Zr2HfC (P63/mmc)

This crystal was derived from Zr2RuC (P63/mmc; itself made from Nb2AlC by substitution) by replacing Ru by Hf.

PBEsol: plane-wave DFT, gave the structure
PET-OMat-S: machine-learned potential, relaxed for itself
r2SCAN: meta-GGA DFT, relaxed for itself

Computing times, on virtual CPUs of a shared Intel Xeon (Granite Rapids) server
Method | k-points | One run
PBEsol | 13×13×3 | 41 s on 1 CPU
r2SCAN | 13×13×3 | 3.1 min on 1 CPU
PET-OMat-S | n/a | under 1 s on 1 CPU
One run is the wall time to compute the 8-atom cell from scratch, at fixed geometry with those k-points, plus any analysis of its bands, orbitals and charges, which differs between methods.

The formation energy's elemental references include diamond-cubic C. The resistivity is only the part that phonons cause in a perfect, ordered crystal, by the Boltzmann equation with harmonic phonons and no thermal expansion. In tests, half of 39 compounds measured 1.2 to 2 times PBEsol's, in part from their defects. A third measured more, carbides often several times as much, and a few somewhat less. Spin-orbit coupling is left out, and can matter with Hf: in tests with Ta, W, Re, Ir and Pt, leaving it out put the resistivity 4 to 36% low. The mean over directions is the inverse of the mean conductivity, and is near a polycrystal's value.

Method | Formation energy (eV/atom) | Volume per atom (Å³) | Resistivity from phonons at 300 K (mean over directions), in μΩ cm | Bulk modulus (GPa)
PBEsol | −0.473 | 17.90 | 27.2 | 130
PET-OMat-S | −0.457 | 18.49 | n/a | 112
r2SCAN | −0.531 | 18.50 | n/a | 128

It has no band gap in PBEsol, and the states at the Fermi level are mainly Zr d and Hf d.

At 0 K, PBEsol finds no imaginary vibration in a supercell of 144 atoms.

data_Zr2HfC
_symmetry_space_group_name_H-M 'P63/mmc'
_symmetry_Int_Tables_number 194
_cell_length_a 3.246
_cell_length_b 3.246
_cell_length_c 15.686
_cell_angle_alpha 90
_cell_angle_beta 90
_cell_angle_gamma 120
loop_
_atom_site_label
_atom_site_fract_x
_atom_site_fract_y
_atom_site_fract_z
C1 0 0 0
Zr1 0.3333 0.6667 0.083
Hf1 0.6667 0.3333 0.25